Relaxed structures from a DFT study of interstitial Cl in Al2O3 (R-3c)

They can include metastable forms and reference structures, such as a clean host or a free molecule. Learned potentials proposed many of the starting structures, and made any amorphous part.

A periodic cell (Al76ClO114, atomic moments summing to 0.9 μB), relaxed in r2SCAN:
191
Lattice="7.1392 9.6176 4.3319 11.8987 -1.3739 -4.3319 -4.7595 10.9915 -4.3319" pbc="T T T"
O 7.861 8.175 -7.597
O 5.497 9.753 -7.589
O 8.096 10.958 -7.55
Al 7.135 9.606 -6.722
Al 7.11 6.879 -6.295
Al 4.76 10.997 -6.258
Al 9.531 10.978 -6.243
O 10.967 5.53 -5.364
O 6.145 5.56 -5.396
O 8.773 6.725 -5.43
O 3.992 6.772 -5.401
O 1.642 8.359 -5.409
O 6.403 8.359 -5.42
O 11.161 8.352 -5.417
O 3.838 9.617 -5.42
O 8.6 9.604 -5.407
O 1.654 10.883 -5.421
O 6.418 10.878 -5.421
O 11.17 10.875 -5.414
O 4.055 12.463 -5.391
O 8.799 12.47 -5.406
O 6.233 13.72 -5.376
O 10.981 13.742 -5.41
O 8.815 15.004 -5.379
O 9.048 3.838 -4.666
Al 7.147 4.159 -4.609
Al -0.005 8.249 -4.575
Al 4.751 8.241 -4.576
Al 9.508 8.221 -4.579
Al 7.149 12.348 -4.558
Al 2.386 12.367 -4.582
Al 11.901 12.364 -4.575
Al 9.536 16.5 -4.552
Al 12.029 4.372 -4.375
Al 4.744 5.503 -4.085
Al -2.391 9.631 -4.109
Al 2.375 9.616 -4.094
Al 7.141 9.605 -4.091
Al 11.883 9.607 -4.1
Al 4.766 13.728 -4.09
Al 9.528 13.741 -4.074
Al 11.888 17.885 -4.086
Al 11.989 1.306 -3.986
Al 9.544 5.483 -4.008
O 14.984 15.382 -3.455
O 8.072 0 -3.261
O 10.274 1.287 -3.259
O 5.668 4.127 -3.253
O 8.059 8.229 -3.255
O -1.463 8.262 -3.262
O 5.486 9.502 -3.259
O 10.244 9.497 -3.255
O -1.641 11.099 -3.255
O 3.102 11.093 -3.26
O 7.874 11.092 -3.255
O 12.594 11.093 -3.254
O 0.92 12.354 -3.252
O 3.107 13.624 -3.258
O 12.788 16.517 -3.255
O 12.676 2.87 -3.217
O 3.09 5.382 -3.236
O 7.846 5.4 -3.229
O 12.746 5.469 -3.173
O 0.706 6.967 -3.231
O 5.471 6.988 -3.24
O 10.259 6.985 -3.227
O 3.291 8.245 -3.246
O 12.821 8.248 -3.246
O 0.726 9.498 -3.248
O 5.692 12.355 -3.244
O 10.443 12.368 -3.246
O -1.642 13.621 -3.244
O 7.878 13.622 -3.239
O 12.634 13.639 -3.245
O 5.492 15.22 -3.245
O 10.248 15.231 -3.238
O 8.066 16.486 -3.232
O 10.245 17.76 -3.244
O 7.774 2.757 -3.079
O 10.593 4.209 -3.078
Al -2.455 6.936 -2.504
Al 4.758 2.75 -2.409
Al 14.31 2.744 -2.387
Al 9.514 2.774 -2.414
Al 2.372 6.874 -2.402
Al 7.126 6.866 -2.404
Al 11.914 6.902 -2.361
Al 14.213 10.919 -2.431
Al 0.003 10.986 -2.412
Al 4.755 10.985 -2.424
Al 9.523 10.983 -2.418
Al 2.37 15.109 -2.419
Al 7.139 15.108 -2.401
Al 11.888 15.133 -2.396
Al 9.524 19.243 -2.405
Al 16.271 12.489 -2
Al 4.763 -0.001 -1.929
Al 2.375 4.119 -1.915
Al 7.128 4.101 -1.923
Al -0.011 8.244 -1.923
Al 4.759 8.242 -1.935
Al 9.519 8.237 -1.929
Al 14.292 8.234 -1.922
Al 2.371 12.364 -1.939
Al 7.14 12.354 -1.931
Al 11.895 12.376 -1.92
O 15.272 14.007 -1.878
Al -0.002 16.495 -1.931
Al 4.752 16.488 -1.93
Al 9.504 16.491 -1.914
Al 11.922 4.11 -1.797
Cl -0.752 4.136 -1.15
O 4.035 1.48 -1.088
O 1.467 2.726 -1.076
O 6.189 2.751 -1.053
O 4.019 4.01 -1.083
O 8.803 4.015 -1.081
O 6.411 5.599 -1.078
O 15.931 5.62 -1.085
O 3.852 6.872 -1.077
O 8.602 6.866 -1.081
O 13.373 6.888 -1.054
O 1.653 8.136 -1.079
O 6.411 8.123 -1.094
O 11.171 8.135 -1.077
O 15.94 8.145 -1.085
O 4.029 9.716 -1.09
O 8.797 9.717 -1.101
O 13.535 9.709 -1.088
O 1.452 10.99 -1.087
O 6.229 10.969 -1.101
O 10.978 10.987 -1.089
O 15.687 10.977 -1.124
O 4.034 12.223 -1.134
O 8.79 12.243 -1.087
O 13.532 12.233 -1.066
O 6.408 13.845 -1.092
O 1.626 13.856 -1.115
O 11.153 13.852 -1.083
O 3.827 15.103 -1.102
O 8.584 15.113 -1.075
O 1.633 16.385 -1.123
O 6.401 16.378 -1.079
O 4.032 18.006 -1.129
O 6.221 19.242 -1.087
O 1.673 5.632 -1.048
O 11.202 5.627 -1.031
Al 7.147 9.594 -0.266
Al 16.662 9.641 -0.263
Al 4.75 13.699 -0.285
Al 2.36 17.897 -0.312
Al 2.413 1.361 -0.246
Al 4.771 5.482 -0.243
Al 9.524 5.497 -0.233
Al 2.374 9.625 -0.246
Al 11.898 9.611 -0.239
Al 9.512 13.736 -0.243
Al 4.765 2.743 0.242
Al 7.141 6.858 0.235
Al 4.752 10.972 0.214
Al 9.551 10.978 0.212
Al 2.372 15.137 0.222
Al 7.113 15.109 0.235
Al 2.472 6.904 0.251
Al 11.907 6.871 0.267
Al 14.259 10.996 0.26
O 3.221 13.589 0.917
O 7.905 10.822 1.04
O 5.488 12.446 1.019
O 5.423 15.017 1.045
O 5.482 4.234 1.073
O 3.32 5.499 1.095
O 8.064 5.491 1.077
O 5.491 6.767 1.076
O 10.253 6.756 1.086
O 7.868 8.343 1.072
O 3.137 8.373 1.087
O 12.631 8.355 1.091
O 5.695 9.619 1.071
O 10.441 9.607 1.073
O 3.101 10.852 1.068
O 12.605 10.868 1.082
O 10.241 12.468 1.082
O 8.06 13.712 1.057
Al 7.163 12.247 1.771
Al 9.524 8.239 1.911
Al 4.774 8.253 1.923
Al 7.15 9.6 2.394
O 6.208 8.263 3.231
O 8.795 9.517 3.237
O 6.432 11.104 3.229

A periodic cell (Al76ClO114, charge +2, atomic moments summing to 0.9 μB), relaxed in r2SCAN:
191
Lattice="7.1392 9.6176 4.3319 11.8987 -1.3739 -4.3319 -4.7595 10.9915 -4.3319" pbc="T T T"
O 7.956 10.962 -7.717
O 7.861 8.114 -7.596
O 5.47 9.724 -7.585
Al 7.138 9.631 -6.827
Al 4.772 10.985 -6.265
Al 7.143 6.882 -6.248
Cl 9.195 10.956 -5.478
O 8.799 4.226 -5.411
O 6.221 5.509 -5.403
O 10.985 5.499 -5.402
O 8.796 6.734 -5.396
O 4.021 6.754 -5.41
O 6.372 8.344 -5.411
O 1.652 8.359 -5.412
O 11.174 8.387 -5.406
O 8.518 9.356 -5.445
O 3.829 9.63 -5.406
O 1.629 10.898 -5.395
O 6.44 10.871 -5.411
O 11.478 11.011 -5.361
O 4.051 12.473 -5.408
O 8.747 12.725 -5.392
O 11.114 13.65 -5.433
O 6.213 13.752 -5.402
O 8.84 15.028 -5.421
Al 7.16 4.139 -4.568
Al 11.904 4.121 -4.574
Al 0 8.239 -4.575
Al 4.732 8.24 -4.576
Al 2.415 12.361 -4.599
Al 9.523 16.518 -4.561
Al 9.566 8.153 -4.511
Al 7.058 12.385 -4.519
Al 11.944 12.366 -4.189
Al 11.883 1.365 -4.123
Al 4.754 5.514 -4.076
Al 9.526 5.468 -4.081
Al -2.368 9.607 -4.107
Al 2.373 9.611 -4.091
Al 7.08 9.564 -4.067
Al 11.958 9.604 -4.073
Al 4.747 13.754 -4.087
Al 11.901 17.859 -4.085
Al 9.475 13.796 -4.011
O -1.583 11.045 -3.36
O 10.243 1.261 -3.25
O 12.618 2.863 -3.263
O 5.694 4.127 -3.279
O 3.097 5.389 -3.254
O 10.262 9.514 -3.272
O -1.469 13.748 -3.296
O 12.821 16.479 -3.253
O 8.064 -0.002 -3.236
O 7.885 2.863 -3.241
O 10.45 4.118 -3.238
O 7.874 5.382 -3.237
O 12.639 5.378 -3.237
O 0.728 6.975 -3.245
O 5.484 6.981 -3.233
O 10.261 6.962 -3.232
O -1.449 8.237 -3.24
O 3.295 8.243 -3.248
O 8.065 8.23 -3.223
O 12.836 8.232 -3.242
O 0.738 9.495 -3.244
O 5.462 9.502 -3.241
O 3.084 11.117 -3.247
O 7.829 11.089 -3.237
O 0.829 12.446 -3.237
O 5.656 12.37 -3.235
O 10.416 12.395 -3.199
O 3.091 13.613 -3.239
O 7.837 13.632 -3.215
O 12.679 13.64 -3.168
O 5.478 15.221 -3.232
O 10.275 15.221 -3.249
O 15.019 15.233 -3.236
O 8.067 16.476 -3.244
O 10.25 17.745 -3.242
O 12.642 11.081 -3.125
Al 4.753 2.737 -2.584
Al 14.237 2.783 -2.48
Al 9.531 2.742 -2.407
Al -2.369 6.873 -2.395
Al 2.374 6.868 -2.41
Al 7.137 6.864 -2.396
Al 11.915 6.863 -2.39
Al -0.07 10.927 -2.434
Al 4.762 10.981 -2.392
Al 9.496 10.978 -2.389
Al 14.317 10.976 -2.365
Al 2.457 15.135 -2.404
Al 7.125 15.12 -2.382
Al 11.912 15.138 -2.37
Al 9.521 19.235 -2.404
Al -0.022 13.714 -2.172
Al 4.741 -0.02 -1.932
Al 2.359 4.117 -1.938
Al 7.162 4.125 -1.942
Al 11.901 4.129 -1.919
Al 0.008 8.234 -1.927
Al 4.755 8.246 -1.926
Al 9.516 8.232 -1.897
Al 14.288 8.24 -1.917
Al 2.442 12.307 -1.904
Al 7.126 12.363 -1.888
Al 16.673 12.365 -1.918
Al 4.776 16.496 -1.918
Al 9.51 16.494 -1.914
Al 0.022 16.561 -1.91
Al 11.916 12.355 -1.728
O 3.999 1.494 -1.17
O 4.062 4.065 -1.18
O 1.487 2.749 -1.067
O 6.246 2.724 -1.149
O -0.722 4.014 -1.085
O 8.789 4.007 -1.068
O 1.663 5.604 -1.072
O 6.407 5.58 -1.064
O 11.181 5.601 -1.072
O 15.931 5.611 -1.072
O 3.83 6.886 -1.082
O 8.596 6.855 -1.076
O 13.36 6.874 -1.077
O 1.65 8.126 -1.077
O 6.404 8.117 -1.077
O 11.174 8.124 -1.087
O 15.932 8.124 -1.08
O 4.034 9.73 -1.084
O 8.786 9.721 -1.086
O 13.569 9.719 -1.069
O 1.495 10.964 -1.088
O 6.212 10.982 -1.076
O 10.966 10.973 -1.057
O 15.745 10.993 -1.078
O 8.782 12.246 -1.084
O 4.043 12.253 -1.07
O 1.584 13.829 -1.111
O 6.404 13.85 -1.066
O 11.168 13.859 -1.056
O 3.827 15.099 -1.076
O 8.594 15.112 -1.084
O 1.66 16.358 -1.081
O 6.411 16.368 -1.074
O 4.031 17.952 -1.084
O 6.228 19.193 -1.122
O 13.577 12.255 -1.035
Al 4.746 5.539 -0.277
Al 9.53 5.494 -0.237
Al 2.4 9.599 -0.236
Al 7.134 9.605 -0.233
Al 11.912 9.589 -0.237
Al 16.664 9.611 -0.247
Al 4.77 13.734 -0.219
Al 9.497 13.743 -0.239
Al 2.391 17.873 -0.235
Al 2.35 1.323 -0.101
Al 4.746 2.759 -0.142
Al 2.375 6.878 0.238
Al 7.153 6.871 0.24
Al 11.901 6.862 0.253
Al 4.769 10.985 0.257
Al 9.504 10.968 0.252
Al 14.307 10.984 0.258
Al 7.133 15.112 0.255
Al 2.42 15.152 0.275
O 10.233 12.48 1.041
O 5.496 4.1 1.112
O 3.338 5.494 1.086
O 8.065 5.496 1.082
O 5.497 6.722 1.087
O 10.248 6.746 1.078
O 3.12 8.346 1.086
O 7.869 8.345 1.078
O 12.636 8.348 1.084
O 5.684 9.604 1.075
O 10.445 9.599 1.069
O 3.118 10.875 1.09
O 7.866 10.872 1.079
O 12.637 10.863 1.05
O 5.485 12.481 1.084
O 3.284 13.735 1.076
O 8.056 13.735 1.085
O 5.48 15.003 1.09
Al 9.519 8.239 1.926
Al 4.769 8.259 1.927
Al 7.142 12.353 1.926
Al 7.154 9.617 2.413
O 6.214 8.234 3.241
O 8.795 9.481 3.233
O 6.38 11.108 3.2

A periodic cell (Al76ClO114, charge +4, atomic moments summing to 0.8 μB), relaxed in r2SCAN:
191
Lattice="7.1392 9.6176 4.3319 11.8987 -1.3739 -4.3319 -4.7595 10.9915 -4.3319" pbc="T T T"
O 7.84 8.131 -7.575
O 5.474 9.732 -7.577
O 8.074 10.968 -7.587
Al 7.12 9.616 -6.74
Al 7.105 6.877 -6.263
Al 4.771 11.004 -6.254
Al 9.504 10.984 -6.261
O 8.819 4.249 -5.418
O 6.214 5.495 -5.417
O 8.78 6.742 -5.444
O 4.023 6.751 -5.4
O 6.394 8.358 -5.411
O 3.807 9.603 -5.413
O 8.586 9.613 -5.43
O 11.162 10.848 -5.417
O 1.668 10.879 -5.391
O 6.404 10.878 -5.413
O 4.036 12.484 -5.417
O 8.789 12.473 -5.42
O 6.223 13.737 -5.422
O 10.968 13.736 -5.415
O 8.777 15.019 -5.418
O 11.076 5.592 -5.303
O 11.197 8.221 -5.302
Al 7.122 4.122 -4.577
Al 11.937 4.054 -4.603
Al 4.753 8.235 -4.572
Al 9.435 8.245 -4.603
Al 2.392 12.397 -4.572
Al 7.136 12.356 -4.571
Al 11.902 12.381 -4.577
Al -0.003 8.245 -4.455
Al 9.564 16.413 -4.489
Al 11.905 1.339 -4.095
Al 9.452 5.45 -4.078
Al 4.76 5.487 -4.095
Al -2.447 9.617 -4.078
Al 7.1 9.63 -4.095
Al 2.407 9.677 -4.077
Al 11.886 9.698 -4.078
Al 4.758 13.741 -4.088
Al 9.518 13.701 -4.094
Al 11.896 17.864 -4.088
Al 11.896 6.872 -3.922
O 8.075 0.021 -3.252
O 10.26 1.265 -3.25
O 12.657 2.834 -3.271
O 7.881 2.877 -3.256
O 5.685 4.127 -3.252
O 10.462 4.109 -3.27
O 3.114 5.363 -3.259
O 12.662 5.357 -3.29
O 0.728 6.981 -3.251
O 10.2 6.966 -3.291
O -1.463 8.246 -3.251
O 8.019 8.232 -3.27
O 12.824 8.293 -3.29
O 0.727 9.511 -3.251
O 5.456 9.506 -3.255
O 10.221 9.494 -3.269
O 10.444 12.345 -3.256
O 0.935 12.386 -3.259
O 7.874 13.606 -3.252
O 12.624 13.623 -3.251
O 14.981 15.231 -3.259
O 7.843 5.388 -3.247
O 5.452 6.986 -3.242
O 3.232 8.247 -3.248
O -1.621 11.046 -3.248
O 3.116 11.128 -3.244
O 7.859 11.091 -3.25
O 12.636 11.123 -3.247
O 5.687 12.377 -3.246
O -1.639 13.599 -3.242
O 3.11 13.647 -3.248
O 5.462 15.235 -3.222
O 10.243 15.191 -3.23
O 8.058 16.449 -3.224
O 12.801 16.484 -3.247
O 10.25 17.726 -3.221
Al 7.137 17.863 -2.604
Al 9.52 2.743 -2.406
Al 14.31 2.72 -2.406
Al 4.767 2.775 -2.405
Al 2.408 6.814 -2.426
Al -2.448 6.873 -2.426
Al 7.092 6.857 -2.406
Al 0.032 11.05 -2.425
Al 4.762 11.009 -2.408
Al 9.509 10.993 -2.407
Al 14.285 11.039 -2.406
Al 7.129 15.039 -2.426
Al 2.35 15.111 -2.405
Al 11.913 15.094 -2.405
Al 9.586 19.268 -2.425
Al -0.003 8.245 -2.055
Al 11.938 4.018 -2.004
Al 9.402 8.261 -2.005
Al 14.347 8.336 -2.004
Al 4.795 0.065 -1.897
Al 2.387 4.094 -1.931
Al 7.14 4.122 -1.924
Al 4.754 8.26 -1.929
Al 7.139 12.35 -1.922
Al 2.398 12.391 -1.931
Al 11.893 12.364 -1.924
Al 16.669 12.361 -1.929
Al 9.552 16.424 -1.898
Al -0.004 16.493 -1.924
Al 4.683 16.49 -1.898
Cl 11.896 6.872 -1.288
O 6.44 16.51 -1.196
O 8.655 17.935 -1.198
O 6.314 19.143 -1.198
O 4.038 1.488 -1.069
O 1.461 2.736 -1.08
O 6.219 2.756 -1.088
O -0.722 4.008 -1.098
O 4.029 4.012 -1.085
O 8.793 4.023 -1.075
O 11.075 5.42 -1.066
O 1.667 5.612 -1.112
O 6.406 5.616 -1.083
O 15.914 5.609 -1.075
O 3.807 6.892 -1.086
O 8.611 6.873 -1.086
O 13.567 6.895 -1.061
O 6.403 8.136 -1.088
O 15.927 8.145 -1.09
O 11.044 8.299 -1.059
O 4.026 9.741 -1.098
O 8.78 9.725 -1.089
O 13.538 9.716 -1.086
O 1.443 11.008 -1.112
O 6.213 10.998 -1.082
O 10.98 10.981 -1.076
O 15.737 10.996 -1.088
O 8.789 12.245 -1.084
O 4.036 12.267 -1.08
O 13.553 12.253 -1.083
O 11.171 13.845 -1.088
O 1.647 13.854 -1.085
O 6.408 13.884 -1.081
O 3.829 15.123 -1.068
O 8.582 15.099 -1.06
O 1.64 16.378 -1.087
O 4.02 17.993 -1.06
O 1.515 8.176 -0.971
Al 2.417 9.69 -0.271
Al 2.388 1.377 -0.24
Al 4.765 5.486 -0.245
Al 9.425 5.494 -0.156
Al 7.127 9.625 -0.239
Al 16.666 9.625 -0.239
Al 11.939 9.699 -0.156
Al 4.75 13.75 -0.241
Al 9.535 13.714 -0.24
Al 2.344 17.861 -0.24
Al 4.764 2.758 0.237
Al 7.1 6.891 0.238
Al 4.784 11.02 0.236
Al 9.516 10.992 0.245
Al 14.31 11.015 0.238
Al 2.366 15.118 0.237
Al 2.45 6.841 0.255
Al 7.17 15.06 0.254
O 5.48 4.239 1.08
O 3.309 5.478 1.084
O 8.028 5.518 1.102
O 5.463 6.766 1.076
O 10.21 6.78 1.109
O 3.107 8.386 1.061
O 7.841 8.362 1.079
O 12.659 8.377 1.109
O 5.671 9.632 1.081
O 10.457 9.636 1.11
O 3.113 10.924 1.061
O 7.87 10.871 1.086
O 12.657 10.898 1.102
O 5.499 12.505 1.077
O 10.259 12.466 1.084
O 8.074 13.72 1.087
O 3.318 13.769 1.09
O 5.52 15.061 1.084
Al 4.761 8.252 1.925
Al 9.454 8.29 1.908
Al 7.147 12.355 1.924
Al 7.12 9.626 2.409
O 6.206 8.25 3.248
O 8.815 9.493 3.251
O 6.414 11.104 3.25

A periodic cell (Al32ClO48, charge -1), relaxed in r2SCAN:
81
Lattice="-4.7595 -8.2436 0 -9.5189 0 0 -4.7595 -2.7479 -8.6638" pbc="T T T"
Cl -16.23 -7.602 -8.572
Al -9.556 -8.25 -8.534
Al -11.874 -4.118 -8.473
Al -7.129 -4.109 -8.471
Al -14.185 -8.325 -8.221
O -8.532 -9.569 -7.668
O -13.529 -6.706 -7.654
O -13.286 -9.738 -7.609
O -11.181 -8.364 -7.645
O -8.879 -6.755 -7.589
O -10.991 -5.482 -7.623
O -6.186 -5.376 -7.557
O -8.782 -4.251 -7.63
O -13.517 -4.194 -7.644
O -11.148 -2.59 -7.638
O -6.358 -2.629 -7.646
Al -11.892 -6.869 -6.796
Al -4.716 -2.707 -6.811
O -15.28 -8.389 -6.701
Al -9.499 -2.82 -6.706
Al -7.088 -6.807 -6.616
Al -11.874 -9.659 -6.308
Al -9.537 -5.542 -6.306
Al -14.266 -5.42 -6.31
Al -16.563 -9.638 -6.225
O -10.225 -9.707 -5.484
O -12.659 -8.163 -5.518
O -10.474 -6.902 -5.458
O -12.628 -5.613 -5.481
O -10.25 -4.111 -5.458
O -5.475 -3.956 -5.461
O -8.009 -2.789 -5.471
O -12.818 -2.746 -5.493
O -7.874 -8.121 -5.435
O -7.905 -5.609 -5.437
O -15.215 -6.612 -5.284
O -10.226 -1.757 -5.28
Al -14.407 -8.269 -4.888
Al -9.531 -8.239 -4.612
Al -11.901 -4.137 -4.645
Al -7.123 -4.123 -4.618
Al -11.947 -6.904 -4.152
Al -4.764 -2.744 -4.157
Al -7.162 -6.85 -4.066
Al -9.522 -2.815 -4.017
O -6.254 -8.283 -3.352
O -13.596 -7.057 -3.377
O -10.998 -8.258 -3.303
O -8.81 -6.979 -3.271
O -11.193 -5.42 -3.302
O -8.527 -4.174 -3.344
O -3.875 -4.142 -3.348
O -11.273 -2.875 -3.347
O -6.389 -2.858 -3.296
O -8.785 -1.334 -3.253
O -4.051 -1.26 -3.307
O -6.457 -5.375 -3.243
Al -4.804 -5.551 -2.558
Al -7.142 -1.405 -2.463
Al -2.403 -1.393 -2.463
Al -9.525 -5.47 -2.419
Al -14.301 -8.276 -2.083
Al -9.527 -8.247 -1.973
Al -11.92 -4.126 -2.04
Al -7.148 -4.137 -1.948
O -10.071 -3.954 -1.525
O -13.016 -5.67 -1.365
O -12.656 -8.413 -1.168
O -5.56 -6.815 -1.18
O -7.882 -8.373 -1.141
O -10.256 -6.778 -1.126
O -8.094 -5.508 -1.066
O -5.508 -4.231 -1.12
O -7.808 -2.638 -1.118
O -3.139 -2.642 -1.149
O -10.465 -1.352 -1.148
O -5.674 -1.362 -1.121
Al -11.981 -6.954 -0.435
Al -9.482 -2.716 -0.356
Al -7.136 -6.907 -0.299
Al -4.768 -2.754 -0.277

A periodic cell (Al32ClO48, charge +1), relaxed in r2SCAN:
81
Lattice="-4.7595 -8.2436 0 -9.5189 0 0 -4.7595 -2.7479 -8.6638" pbc="T T T"
Al -9.547 -8.251 -8.402
Al -14.271 -8.245 -8.446
Al -11.934 -4.055 -8.422
Al -7.125 -3.886 -8.271
O -13.355 -9.622 -7.595
O -8.585 -9.599 -7.588
O -15.936 -8.307 -7.593
O -11.199 -8.336 -7.583
O -13.555 -6.751 -7.607
O -11.03 -5.453 -7.572
O -13.556 -4.217 -7.586
O -8.815 -4.214 -7.58
O -11.173 -2.6 -7.577
O -6.362 -2.531 -7.54
O -8.923 -6.821 -7.44
O -6.173 -5.461 -7.416
Al -11.91 -6.868 -6.75
Al -9.531 -2.726 -6.73
Al -4.725 -2.724 -6.717
Al -7.173 -6.913 -6.617
Al -16.648 -9.609 -6.266
Al -11.893 -9.59 -6.237
Al -14.251 -5.51 -6.218
Al -9.534 -5.508 -6.224
O -12.612 -5.633 -5.452
O -15.008 -9.73 -5.409
O -10.238 -9.721 -5.413
O -12.641 -8.136 -5.416
O -7.85 -8.15 -5.386
O -15.193 -6.88 -5.381
O -10.461 -6.882 -5.4
O -7.877 -5.615 -5.39
O -10.247 -4.003 -5.425
O -5.483 -4.001 -5.425
O -12.809 -2.741 -5.437
O -8.05 -2.747 -5.43
Al -11.907 -4.137 -4.675
Al -14.273 -8.255 -4.562
Al -9.52 -8.245 -4.576
Al -7.126 -4.116 -4.576
Al -11.896 -6.904 -4.111
Al -7.123 -6.869 -4.055
Al -9.51 -2.757 -4.093
Al -4.748 -2.756 -4.099
O -3.819 -4.233 -3.384
O -13.539 -6.998 -3.253
O -11.1 -5.435 -3.322
O -6.401 -5.383 -3.251
O -8.569 -4.124 -3.276
O -4.03 -1.233 -3.297
O -10.977 -8.249 -3.248
O -6.203 -8.238 -3.238
O -8.765 -7.001 -3.236
O -11.177 -2.881 -3.243
O -6.381 -2.86 -3.241
O -8.792 -1.275 -3.248
Al -2.379 -1.341 -2.467
Al -9.451 -5.519 -2.427
Al -4.764 -5.516 -2.423
Al -7.139 -1.37 -2.418
Al -11.832 -4.3 -2.153
Al -14.269 -8.236 -1.922
Al -9.53 -8.241 -1.926
Al -7.135 -4.124 -1.947
O -3.61 -2.707 -1.569
O -10.128 -4.279 -1.171
O -7.859 -8.397 -1.055
O -12.64 -8.339 -1.079
O -10.245 -6.761 -1.085
O -5.485 -6.758 -1.082
O -12.814 -5.501 -1.139
O -8.031 -5.513 -1.11
O -5.532 -4.268 -1.054
O -7.839 -2.626 -1.103
O -10.433 -1.351 -1.067
O -5.732 -1.323 -1.071
Al -11.901 -6.852 -0.252
Al -7.131 -6.815 -0.25
Cl -2.58 -3.096 -0.306
Al -9.441 -2.739 -0.277
Al -4.977 -2.731 -0.22

A periodic cell (Al32ClO48, atomic moments summing to 0.9 μB), relaxed in r2SCAN:
81
Lattice="-4.7595 -8.2436 0 -9.5189 0 0 -4.7595 -2.7479 -8.6638" pbc="T T T"
Al -14.257 -8.244 -8.503
Al -11.857 -4.098 -8.479
Al -9.488 -8.251 -8.429
Al -7.103 -4.13 -8.412
O -13.402 -9.806 -7.85
O -13.477 -6.621 -7.795
O -8.549 -9.616 -7.599
O -11.14 -8.37 -7.564
O -15.886 -8.339 -7.583
O -8.771 -6.772 -7.584
O -6.193 -5.504 -7.577
O -10.916 -5.449 -7.621
O -8.74 -4.269 -7.585
O -13.503 -4.214 -7.613
O -11.149 -2.631 -7.596
O -6.348 -2.645 -7.567
Al -11.81 -6.768 -6.865
Al -9.489 -2.78 -6.79
Al -4.665 -2.772 -6.756
Al -7.125 -6.872 -6.731
Al -16.647 -9.635 -6.259
Al -14.276 -5.482 -6.286
Al -9.476 -5.495 -6.265
Al -11.699 -9.725 -6.185
Cl -13.366 -8.186 -6.121
O -8.053 -2.769 -5.459
O -10.052 -9.781 -5.444
O -7.844 -8.132 -5.42
O -10.42 -6.874 -5.444
O -15.273 -6.796 -5.353
O -12.603 -5.674 -5.445
O -7.872 -5.589 -5.411
O -10.226 -4.036 -5.432
O -5.462 -4.016 -5.428
O -12.762 -2.81 -5.438
O -15.093 -9.798 -5.33
O -12.005 -8.63 -4.713
Al -9.468 -8.246 -4.552
Al -11.868 -4.162 -4.594
Al -7.116 -4.113 -4.587
Al -14.488 -8.274 -4.367
Al -7.164 -6.809 -4.087
Al -9.531 -2.77 -4.1
Al -4.696 -2.763 -4.105
Al -11.828 -6.899 -4.03
O -13.546 -7.01 -3.255
O -8.755 -6.956 -3.251
O -11.148 -5.383 -3.273
O -3.819 -4.153 -3.266
O -8.573 -4.11 -3.269
O -6.381 -2.827 -3.297
O -3.987 -1.28 -3.255
O -6.286 -8.199 -3.177
O -6.391 -5.351 -3.243
O -11.169 -2.884 -3.24
O -8.897 -1.288 -3.167
O -10.826 -8.173 -3.084
Al -7.123 -1.339 -2.474
Al -9.494 -5.485 -2.432
Al -4.746 -5.501 -2.411
Al -2.377 -1.403 -2.393
Al -9.459 -8.233 -1.866
Al -11.882 -4.13 -1.943
Al -7.111 -4.097 -1.945
Al -14.262 -8.248 -1.842
O -7.811 -8.399 -1.104
O -12.597 -8.335 -1.091
O -5.47 -6.755 -1.068
O -10.242 -6.714 -1.115
O -12.801 -5.5 -1.099
O -8.021 -5.487 -1.117
O -10.229 -4.221 -1.13
O -5.467 -4.23 -1.086
O -3.08 -2.661 -1.086
O -7.822 -2.593 -1.148
O -10.433 -1.371 -1.059
O -5.628 -1.37 -1.07
Al -7.138 -6.888 -0.251
Al -9.483 -2.726 -0.311
Al -4.717 -2.747 -0.256
Al -11.86 -6.854 -0.244

A periodic cell (Al32ClO48, charge +5), relaxed in HSE06:
81
Lattice="-4.7595 -8.2436 0 -9.5189 0 0 -4.7595 -2.7479 -8.6638" pbc="T T T"
Al -9.494 -8.269 -8.427
Al -14.254 -8.191 -8.427
Al -7.182 -4.108 -8.427
O -13.352 -9.596 -7.641
O -8.596 -9.631 -7.551
O -15.898 -8.331 -7.555
O -11.162 -8.346 -7.64
O -8.794 -6.773 -7.555
O -13.523 -6.731 -7.551
O -6.238 -5.462 -7.555
O -6.416 -2.624 -7.641
O -10.957 -5.495 -7.514
O -13.568 -4.227 -7.513
O -8.81 -4.204 -7.55
O -11.165 -2.6 -7.514
Al -11.896 -4.108 -6.869
Al -11.857 -6.908 -6.765
Al -9.491 -2.674 -6.765
Al -4.822 -2.742 -6.765
Al -7.137 -6.856 -6.742
Al -11.897 -9.604 -6.533
Al -16.638 -9.559 -6.213
Al -14.325 -5.489 -6.213
Al -9.487 -5.521 -6.214
O -12.579 -5.498 -5.469
O -10.355 -4.007 -5.47
O -12.757 -2.824 -5.469
O -14.988 -9.736 -5.409
O -10.368 -9.697 -5.36
O -12.581 -8.238 -5.359
O -7.861 -8.116 -5.413
O -15.204 -6.854 -5.413
O -10.464 -6.861 -5.409
O -7.865 -5.601 -5.412
O -5.478 -3.974 -5.409
O -7.981 -2.638 -5.359
Al -14.33 -8.217 -4.611
Al -9.478 -8.191 -4.611
Al -7.122 -4.162 -4.611
Al -11.896 -4.108 -4.338
Al -7.137 -6.856 -4.094
Al -11.863 -6.79 -4.068
Al -4.718 -2.796 -4.068
Al -9.59 -2.738 -4.068
Al -7.137 -1.36 -4.082
O -6.242 -8.252 -3.273
O -10.973 -8.217 -3.305
O -13.525 -6.989 -3.272
O -8.792 -6.933 -3.272
O -6.377 -5.382 -3.273
O -8.587 -4.078 -3.272
O -6.397 -2.853 -3.304
O -8.801 -1.253 -3.304
O -4.059 -1.256 -3.272
O -11.162 -5.356 -3.198
O -3.826 -4.12 -3.198
O -11.182 -2.847 -3.198
Al -4.721 -5.514 -2.4
Al -9.508 -5.436 -2.4
Al -2.422 -1.377 -2.401
Al -14.393 -8.24 -2.026
Al -9.467 -8.125 -2.026
Al -7.071 -4.205 -2.025
Al -11.897 -4.109 -1.785
Cl -7.136 -1.362 -1.568
O -7.891 -8.354 -1.123
O -10.261 -6.761 -1.088
O -5.463 -6.764 -1.123
O -8.056 -5.454 -1.123
O -5.491 -4.203 -1.087
O -10.419 -1.366 -1.087
O -12.655 -8.447 -0.988
O -12.806 -5.528 -1.042
O -10.213 -4.187 -1.042
O -7.765 -2.6 -0.993
O -3.153 -2.612 -1.043
O -5.749 -1.287 -0.993
Al -7.137 -6.857 -0.381
Al -11.826 -6.801 -0.122
Al -4.746 -2.823 -0.122
Al -9.599 -2.701 -0.121
